Relaxed structures: W3Mo5N8

The amount of P in W3Mo5N8 was varied, by putting it in place of one N atom (site 4 of 4) in cells of 48 and 16 atoms. In each cell the atoms and the lattice relaxed.

P substituting for N (site 4 of 4) in W3Mo5N8 (P-6m2), 4.17% P, relaxed in r2SCAN (VASP):
{"group": "P31m", "cell": {"a": 4.963, "c": 23.125}, "sites": [["Mo", "3c", 0, 0.3315, 0.3735], ["Mo", "3c", 0, 0.3333, 0.7512], ["Mo", "3c", 0, 0.3334, 0.2503], ["Mo", "3c", 0, 0.3491, 0.6281], ["Mo", "3c", 0, 0.3508, 0.4959], ["N", "1a", 0, 0, 0.0597], ["N", "1a", 0, 0, 0.4366], ["N", "1a", 0, 0, 0.9418], ["N", "2b", "1/3", "2/3", 0.0597], ["N", "2b", "1/3", "2/3", 0.435], ["N", "2b", "1/3", "2/3", 0.5575], ["N", "2b", "1/3", "2/3", 0.9418], ["N", "3c", 0, 0.6665, 0.3087], ["N", "3c", 0, 0.6665, 0.8121], ["N", "3c", 0, 0.667, 0.1892], ["N", "3c", 0, 0.6719, 0.6926], ["P", "1a", 0, 0, 0.5621], ["W", "3c", 0, 0.3329, 0.1267], ["W", "3c", 0, "1/3", 0.0008], ["W", "3c", 0, 0.3335, 0.875]]}

P substituting for N (site 4 of 4) in W3Mo5N8 (P-6m2), 4.17% P, relaxed in PBEsol (VASP):
{"group": "P31m", "cell": {"a": 4.939, "c": 22.92}, "sites": [["Mo", "3c", 0, 0.3317, 0.3734], ["Mo", "3c", 0, 0.3335, 0.7512], ["Mo", "3c", 0, 0.3335, 0.2503], ["Mo", "3c", 0, 0.3491, 0.6282], ["Mo", "3c", 0, 0.3535, 0.4959], ["N", "1a", 0, 0, 0.0604], ["N", "1a", 0, 0, 0.4359], ["N", "1a", 0, 0, 0.9411], ["N", "2b", "1/3", "2/3", 0.0604], ["N", "2b", "1/3", "2/3", 0.4345], ["N", "2b", "1/3", "2/3", 0.5587], ["N", "2b", "1/3", "2/3", 0.941], ["N", "3c", 0, 0.6665, 0.8123], ["N", "3c", 0, 0.6666, 0.3091], ["N", "3c", 0, 0.667, 0.189], ["N", "3c", 0, 0.6724, 0.6922], ["P", "1a", 0, 0, 0.5616], ["W", "3c", 0, 0.333, 0.1265], ["W", "3c", 0, 0.3333, 0.0008], ["W", "3c", 0, 0.3333, 0.8751]]}

P substituting for N (site 4 of 4) in W3Mo5N8 (P-6m2), 12.5% P, relaxed in r2SCAN (VASP):
16
Lattice="1.4383 -2.4912 0 1.4383 2.4912 0 0 0 23.5933" pbc="T T T"
W 0 0 0.048
N 1.438 0.83 1.404
W 0 0 2.957
N 1.438 -0.83 4.391
Mo 0 0 5.808
N 1.438 -0.83 7.145
Mo 0 0 8.665
N 1.438 0.83 10.047
Mo 0 0 11.482
P 1.438 0.83 13.228
Mo 0 0 15.059
N 1.438 -0.83 16.526
Mo 0 0 17.886
N 1.438 -0.83 19.286
W 0 0 20.737
N 1.438 0.83 22.28

P substituting for N (site 4 of 4) in W3Mo5N8 (P-6m2), 12.5% P, relaxed in PBEsol (VASP):
16
Lattice="1.4302 -2.4771 0 1.4302 2.4771 0 0 0 23.4368" pbc="T T T"
W 0 0 0.05
N 1.43 0.826 1.411
W 0 0 2.932
N 1.43 -0.826 4.354
Mo 0 0 5.763
N 1.43 -0.826 7.099
Mo 0 0 8.592
N 1.43 0.826 9.965
Mo 0 0 11.386
P 1.43 0.826 13.146
Mo 0 0 14.979
N 1.43 -0.826 16.421
Mo 0 0 17.779
N 1.43 -0.826 19.171
W 0 0 20.61
N 1.43 0.826 22.12
